Relaxed structures: Zr4Al3

Biaxial strain was applied to Zr4Al3 in the (0001) plane. Positive strain is tensile. The atoms and the rest of the lattice relaxed, so that the only stress is the imposed one.

Zr4Al3 (P6/mmm), relaxed in r2SCAN (VASP):
{"group": "P6/mmm", "cell": {"a": 5.439, "c": 5.383}, "sites": [["Al", "3f", 0, 0.5, 0], ["Zr", "2d", "1/3", "2/3", 0.5], ["Zr", "2e", 0, 0, 0.2603]]}

Zr4Al3 (P6/mmm), relaxed in PBE (GPAW):
{"group": "P6/mmm", "cell": {"a": 5.443, "c": 5.384}, "sites": [["Al", "3f", 0, 0.5, 0], ["Zr", "2d", "1/3", "2/3", 0.5], ["Zr", "2e", 0, 0, 0.2599]]}

Zr4Al3 (P6/mmm), -2.4% biaxial strain in the (0001) plane, relaxed in r2SCAN (VASP):
{"group": "P6/mmm", "cell": {"a": 5.309, "c": 5.464}, "sites": [["Al", "3f", 0, 0.5, 0], ["Zr", "2d", "1/3", "2/3", 0.5], ["Zr", "2e", 0, 0, 0.2609]]}

Zr4Al3 (P6/mmm), -2.4% biaxial strain in the (0001) plane, relaxed in PBE (GPAW):
{"group": "P6/mmm", "cell": {"a": 5.312, "c": 5.468}, "sites": [["Al", "3f", 0, 0.5, 0], ["Zr", "2d", "1/3", "2/3", 0.5], ["Zr", "2e", 0, 0, 0.2604]]}

Zr4Al3 (P6/mmm), -2.4% biaxial strain in the (0001) plane, relaxed in PBEsol (SIESTA):
{"group": "P6/mmm", "cell": {"a": 5.272, "c": 5.434}, "sites": [["Al", "3f", 0, 0.5, 0], ["Zr", "2d", "1/3", "2/3", 0.5], ["Zr", "2e", 0, 0, 0.261]]}

Zr4Al3 (P6/mmm), -1.2% biaxial strain in the (0001) plane, relaxed in r2SCAN (VASP):
{"group": "P6/mmm", "cell": {"a": 5.374, "c": 5.421}, "sites": [["Al", "3f", 0, 0.5, 0], ["Zr", "2d", "1/3", "2/3", 0.5], ["Zr", "2e", 0, 0, 0.2607]]}

Zr4Al3 (P6/mmm), -1.2% biaxial strain in the (0001) plane, relaxed in PBE (GPAW):
{"group": "P6/mmm", "cell": {"a": 5.378, "c": 5.423}, "sites": [["Al", "3f", 0, 0.5, 0], ["Zr", "2d", "1/3", "2/3", 0.5], ["Zr", "2e", 0, 0, 0.2602]]}

Zr4Al3 (P6/mmm), -1.2% biaxial strain in the (0001) plane, relaxed in PBEsol (SIESTA):
{"group": "P6/mmm", "cell": {"a": 5.337, "c": 5.389}, "sites": [["Al", "3f", 0, 0.5, 0], ["Zr", "2d", "1/3", "2/3", 0.5], ["Zr", "2e", 0, 0, 0.2608]]}

Zr4Al3 (P6/mmm), +1.2% biaxial strain in the (0001) plane, relaxed in r2SCAN (VASP):
{"group": "P6/mmm", "cell": {"a": 5.505, "c": 5.348}, "sites": [["Al", "3f", 0, 0.5, 0], ["Zr", "2d", "1/3", "2/3", 0.5], ["Zr", "2e", 0, 0, 0.2599]]}

Zr4Al3 (P6/mmm), +1.2% biaxial strain in the (0001) plane, relaxed in PBE (GPAW):
{"group": "P6/mmm", "cell": {"a": 5.508, "c": 5.349}, "sites": [["Al", "3f", 0, 0.5, 0], ["Zr", "2d", "1/3", "2/3", 0.5], ["Zr", "2e", 0, 0, 0.2595]]}

Zr4Al3 (P6/mmm), +1.2% biaxial strain in the (0001) plane, relaxed in PBEsol (SIESTA):
{"group": "P6/mmm", "cell": {"a": 5.467, "c": 5.315}, "sites": [["Al", "3f", 0, 0.5, 0], ["Zr", "2d", "1/3", "2/3", 0.5], ["Zr", "2e", 0, 0, 0.26]]}

Zr4Al3 (P6/mmm), +2.4% biaxial strain in the (0001) plane, relaxed in r2SCAN (VASP):
{"group": "P6/mmm", "cell": {"a": 5.57, "c": 5.316}, "sites": [["Al", "3f", 0, 0.5, 0], ["Zr", "2d", "1/3", "2/3", 0.5], ["Zr", "2e", 0, 0, 0.2596]]}

Zr4Al3 (P6/mmm), +2.4% biaxial strain in the (0001) plane, relaxed in PBE (GPAW):
{"group": "P6/mmm", "cell": {"a": 5.574, "c": 5.317}, "sites": [["Al", "3f", 0, 0.5, 0], ["Zr", "2d", "1/3", "2/3", 0.5], ["Zr", "2e", 0, 0, 0.2592]]}

Zr4Al3 (P6/mmm), +2.4% biaxial strain in the (0001) plane, relaxed in PBEsol (SIESTA):
{"group": "P6/mmm", "cell": {"a": 5.532, "c": 5.283}, "sites": [["Al", "3f", 0, 0.5, 0], ["Zr", "2d", "1/3", "2/3", 0.5], ["Zr", "2e", 0, 0, 0.2596]]}

Zr4Al3 (P6/mmm), +2.4% biaxial strain in the (0001) plane, other dimensions held, relaxed in r2SCAN (VASP):
{"group": "P6/mmm", "cell": {"a": 5.57, "c": 5.383}, "sites": [["Al", "3f", 0, 0.5, 0], ["Zr", "2d", "1/3", "2/3", 0.5], ["Zr", "2e", 0, 0, 0.2598]]}

Zr4Al3 (P6/mmm), +2.4% biaxial strain in the (0001) plane, other dimensions held, relaxed in PBE (GPAW):
{"group": "P6/mmm", "cell": {"a": 5.574, "c": 5.384}, "sites": [["Al", "3f", 0, 0.5, 0], ["Zr", "2d", "1/3", "2/3", 0.5], ["Zr", "2e", 0, 0, 0.2594]]}

Zr4Al3 (P6/mmm), +2.4% biaxial strain in the (0001) plane, other dimensions held, relaxed in PBEsol (SIESTA):
{"group": "P6/mmm", "cell": {"a": 5.532, "c": 5.35}, "sites": [["Al", "3f", 0, 0.5, 0], ["Zr", "2d", "1/3", "2/3", 0.5], ["Zr", "2e", 0, 0, 0.2599]]}
